Relaxed structures: Sb6STe8

Sheets with different numbers of (001) layers were taken from layered Sb6STe8, stacked as in the bulk. Indices refer to the conventional cell of the ordered crystal (C2/m). On the hexagonal axes of the simpler crystal in which S and Te aren't told apart, (001) is of the type {0001}. Each sheet stands free in vacuum, and its atoms and in-plane lattice relaxed.

A sheet of Sb6STe8 (C2/m), 1 layer, relaxed in PBE+D3(BJ) (VASP):
15
Lattice="4.1957 0 0 -2.0978 10.9143 0 0 0 20.3912" pbc="T T F"
Te 2.098 6.147 6.537
Te 0 9.724 6.513
Te 0 2.265 6.697
Sb 0 4.832 8.222
Sb 2.098 8.557 8.265
Sb 2.098 1.09 8.471
S 0 0 10.196
Te 2.098 3.649 10.203
Te 0 7.265 10.188
Sb 0 9.824 11.92
Sb 0 2.357 12.126
Sb 2.098 6.082 12.17
Te 2.098 8.649 13.695
Te 2.098 1.19 13.878
Te 0 4.767 13.855

A sheet of Sb6STe8 (C2/m), 2 layers, relaxed in PBE+D3(BJ) (VASP):
30
Lattice="4.2086 0 0 -2.1043 10.931 0 0 0 30.2799" pbc="T T F"
Te 2.104 6.146 6.509
Te 0 9.739 6.474
Te 0 2.264 6.673
Sb 0 4.836 8.19
Sb 2.104 8.575 8.217
Sb 2.104 1.088 8.44
Te 0 7.286 10.137
Te 2.104 3.637 10.171
S 2.104 10.923 10.162
Sb 0 9.84 11.874
Sb 0 2.363 12.103
Sb 2.104 6.101 12.093
Te 2.104 8.639 13.645
Te 0 4.813 13.8
Te 2.104 1.181 13.861
Te 0 7.334 16.419
Te 2.104 3.702 16.48
Te 2.104 10.807 16.635
Sb 0 2.414 18.187
Sb 2.104 6.152 18.177
Sb 0 9.606 18.406
Te 2.104 1.229 20.143
Te 0 4.878 20.109
S 2.104 8.523 20.118
Sb 0 7.427 21.839
Sb 2.104 3.679 22.09
Sb 2.104 10.871 22.063
Te 2.104 6.251 23.607
Te 0 2.369 23.771
Te 0 9.707 23.806
